Relaxed structures: Mg3PtAu2

Films of Mg3PtAu2 with (101) faces were cut to different thicknesses. Each has the bulk's composition, and bare surfaces. Indices refer to the conventional cell of the ordered crystal (P4/mmm). On the cubic axes of the simpler crystal in which Pt and Au aren't told apart, (101) is of the type {310}. The in-plane lattice was held at the bulk's, and all atoms relaxed.

The (101) surface of Mg3PtAu2 (P4/mmm), 6.0 Å film, relaxed in r2SCAN:
12
Lattice="10.4113 0 0 0 3.1892 0 0 0 18.1057" pbc="T T F"
Mg 5.871 0 6.407
Au 1.331 1.595 6.8
Pt 4.099 1.595 7.494
Mg 9.655 0 7.613
Au 7.397 1.595 8.069
Mg 2.255 0 8.78
Mg 5.236 0 9.325
Au 0.094 1.595 10.037
Mg 8.247 0 10.492
Pt 3.392 1.595 10.612
Au 6.159 1.595 11.305
Mg 1.619 0 11.698

The (101) surface of Mg3PtAu2 (P4/mmm), 6.0 Å film, relaxed in PBEsol:
12
Lattice="10.3877 0 0 0 3.1754 0 0 0 18.1057" pbc="T T F"
Mg 5.857 0 6.404
Au 1.34 1.588 6.809
Pt 4.074 1.588 7.491
Mg 9.633 0 7.616
Au 7.366 1.588 8.097
Mg 2.245 0 8.789
Mg 5.228 0 9.316
Au 0.108 1.588 10.009
Mg 8.229 0 10.49
Pt 3.399 1.588 10.614
Au 6.133 1.588 11.297
Mg 1.616 0 11.701

The (101) surface of Mg3PtAu2 (P4/mmm), 9.1 Å film, relaxed in r2SCAN:
18
Lattice="10.4113 0 0 0 3.1892 0 0 0 21.1294" pbc="T T F"
Mg 5.984 0 6.604
Au 1.34 1.595 6.633
Mg 9.64 0 7.42
Pt 4.164 1.595 7.597
Au 7.513 1.595 8.296
Mg 2.244 0 8.63
Mg 5.229 0 9.472
Au 0.128 1.595 9.711
Mg 8.464 0 10.565
Pt 3.259 1.595 10.565
Au 6.389 1.595 11.419
Mg 1.288 0 11.657
Mg 4.273 0 12.5
Au 9.415 1.595 12.833
Pt 2.353 1.595 13.532
Mg 7.289 0 13.709
Mg 0.534 0 14.525
Au 5.177 1.595 14.496

The (101) surface of Mg3PtAu2 (P4/mmm), 9.1 Å film, relaxed in PBEsol:
18
Lattice="10.3877 0 0 0 3.1754 0 0 0 21.1294" pbc="T T F"
Mg 5.964 0 6.614
Au 1.351 1.588 6.655
Mg 9.611 0 7.424
Pt 4.132 1.588 7.607
Au 7.478 1.588 8.335
Mg 2.224 0 8.645
Mg 5.225 0 9.476
Au 0.125 1.588 9.698
Mg 8.445 0 10.565
Pt 3.251 1.588 10.565
Au 6.378 1.588 11.432
Mg 1.278 0 11.654
Mg 4.278 0 12.485
Au 9.412 1.588 12.794
Pt 2.371 1.588 13.522
Mg 7.279 0 13.706
Mg 0.539 0 14.515
Au 5.152 1.588 14.474

The (101) surface of Mg3PtAu2 (P4/mmm), 12.1 Å film, relaxed in r2SCAN:
24
Lattice="10.4113 0 0 0 3.1892 0 0 0 24.1531" pbc="T T F"
Mg 5.916 0 6.607
Au 1.393 1.595 6.653
Mg 9.651 0 7.36
Pt 4.176 1.595 7.706
Au 7.496 1.595 8.22
Mg 2.252 0 8.67
Mg 5.281 0 9.562
Au 0.086 1.595 9.618
Mg 8.39 0 10.45
Pt 3.266 1.595 10.625
Mg 1.27 0 11.597
Au 6.42 1.595 11.589
Mg 4.274 0 12.556
Au 9.535 1.595 12.564
Pt 2.277 1.595 13.528
Mg 7.565 0 13.703
Au 5.458 1.595 14.535
Mg 0.263 0 14.592
Mg 3.291 0 15.483
Au 8.459 1.595 15.933
Pt 1.367 1.595 16.447
Mg 6.304 0 16.793
Mg 10.039 0 17.546
Au 4.151 1.595 17.5

The (101) surface of Mg3PtAu2 (P4/mmm), 12.1 Å film, relaxed in PBEsol:
24
Lattice="10.3877 0 0 0 3.1754 0 0 0 24.1531" pbc="T T F"
Mg 5.887 0 6.608
Au 1.42 1.588 6.687
Mg 9.628 0 7.342
Pt 4.154 1.588 7.736
Au 7.465 1.588 8.236
Mg 2.236 0 8.703
Mg 5.289 0 9.578
Au 0.062 1.588 9.595
Mg 8.358 0 10.45
Pt 3.277 1.588 10.642
Mg 1.255 0 11.577
Au 6.407 1.588 11.622
Au 9.512 1.588 12.531
Mg 4.276 0 12.576
Pt 2.254 1.588 13.511
Mg 7.561 0 13.703
Mg 0.242 0 14.575
Au 5.469 1.588 14.558
Mg 3.295 0 15.45
Au 8.454 1.588 15.917
Pt 1.377 1.588 16.417
Mg 6.29 0 16.811
Mg 10.032 0 17.545
Au 4.111 1.588 17.466
